Relaxed structures: HfTiSSe3

In HfTiSSe3 at 3 GPa, every Hf atom was replaced by Ge, Zr, Nb or Mo. Each began in the structure of HfTiSSe3, and the atoms and the lattice relaxed at 3 GPa within its symmetry.

HfTiSSe3 (P3m1), at 3 GPa, relaxed in rev-vdW-DF2 (VASP):
{"group": "P3m1", "cell": {"a": 3.551, "c": 11.497}, "sites": [["Hf", "1b", "1/3", "2/3", 0.5028], ["S", "1a", 0, 0, 0.8767], ["Se", "1a", 0, 0, 0.3592], ["Se", "1c", "2/3", "1/3", 0.1254], ["Se", "1c", "2/3", "1/3", 0.6462], ["Ti", "1b", "1/3", "2/3", 0.9897]]}

GeTiSSe3 (P3m1), at 3 GPa, relaxed in rev-vdW-DF2 (VASP):
{"group": "P3m1", "cell": {"a": 3.502, "c": 11.364}, "sites": [["Ge", "1b", "1/3", "2/3", 0.5028], ["S", "1a", 0, 0, 0.8731], ["Se", "1a", 0, 0, 0.3672], ["Se", "1c", "2/3", "1/3", 0.1291], ["Se", "1c", "2/3", "1/3", 0.6379], ["Ti", "1b", "1/3", "2/3", 0.9899]]}

ZrTiSSe3 (P3m1), at 3 GPa, relaxed in rev-vdW-DF2 (VASP):
{"group": "P3m1", "cell": {"a": 3.561, "c": 11.483}, "sites": [["S", "1a", 0, 0, 0.8773], ["Se", "1a", 0, 0, 0.3564], ["Se", "1c", "2/3", "1/3", 0.1255], ["Se", "1c", "2/3", "1/3", 0.6484], ["Ti", "1b", "1/3", "2/3", 0.9899], ["Zr", "1b", "1/3", "2/3", 0.5025]]}

NbTiSSe3 (P3m1), at 3 GPa, relaxed in rev-vdW-DF2 (VASP):
{"group": "P3m1", "cell": {"a": 3.413, "c": 11.665}, "sites": [["Nb", "1b", "1/3", "2/3", 0.5027], ["S", "1a", 0, 0, 0.8727], ["Se", "1a", 0, 0, 0.3586], ["Se", "1c", "2/3", "1/3", 0.1284], ["Se", "1c", "2/3", "1/3", 0.6475], ["Ti", "1b", "1/3", "2/3", 0.9901]]}

MoTiSSe3 (P3m1), at 3 GPa, relaxed in rev-vdW-DF2 (VASP):
{"group": "P3m1", "cell": {"a": 3.345, "c": 11.7}, "sites": [["Mo", "1b", "1/3", "2/3", 0.5036], ["S", "1a", 0, 0, 0.8696], ["Se", "1a", 0, 0, 0.3611], ["Se", "1c", "2/3", "1/3", 0.1297], ["Se", "1c", "2/3", "1/3", 0.6461], ["Ti", "1b", "1/3", "2/3", 0.9898]]}
